Trigonal MnNiTe2 from first principles

The starting structure is that of MnS (Fm-3m), with S replaced by Te and half of the Mn replaced by Ni in one ordered arrangement.

How was it computed?
We optimised the atoms and lattice with plane-wave PBEsol in VASP, keeping the symmetry. For comparison we relaxed it with the machine-learned potential SevenNet-l3i5.

Computing times, on virtual CPUs of a shared server
Method | k-points | One run
PBEsol (VASP) | 12×12×12 | 2.8 min on 4 CPUs
SevenNet-l3i5 | n/a | under 1 s on 1 CPU
One run is the wall time to compute the 4-atom cell from scratch, at fixed geometry with those k-points, plus any analysis of its bands, orbitals and charges, which differs between methods.

The density of states is a broadened average over interpolated bands, and can be 20% or more from the value at the Fermi level itself. The formation energy's elemental references include antiferromagnetic fcc Mn. The Fermi velocity is from interpolated bands, which at times puts it 10 to 20% too low. Bulk MnNiTe2 was computed with parallel spins. At its relaxed geometry under PBEsol, the lower of two antiparallel starts ends about 15 meV per magnetic atom higher, and no other order was tried.

What does the calculation predict?
Property | PBEsol | SevenNet-l3i5
Formation energy (eV/atom) | −0.003 | −0.075
Spin moment per atom (μB) | 0.82 | n/a
Volume per atom (Å³) | 19.77 | 19.77
Bulk modulus (GPa) | n/a | 97
Density of states at E_F (states/eV per atom) | 0.52 | n/a
Mean Fermi velocity (10⁵ m/s) | 4.5 | n/a

It has no band gap in PBEsol, and the states at the Fermi level are mainly Ni d, Mn d and Te p.

What is known of its stability?
At 0 K, SevenNet-l3i5 finds it unstable, with imaginary vibration in a supercell of 32 atoms (down to 41i cm⁻¹).

Where are the atoms?
The crystal is trigonal (R-3m). Its primitive cell in extended XYZ format, in Å:
4
Lattice="-3.7994 0 0 1.8997 -3.2904 0 1.8997 1.0968 6.3244" pbc="T T T"
Mn 1.9 -1.097 3.162
Ni 0 0 0
Te 0 -2.194 1.466
Te 0 0 4.858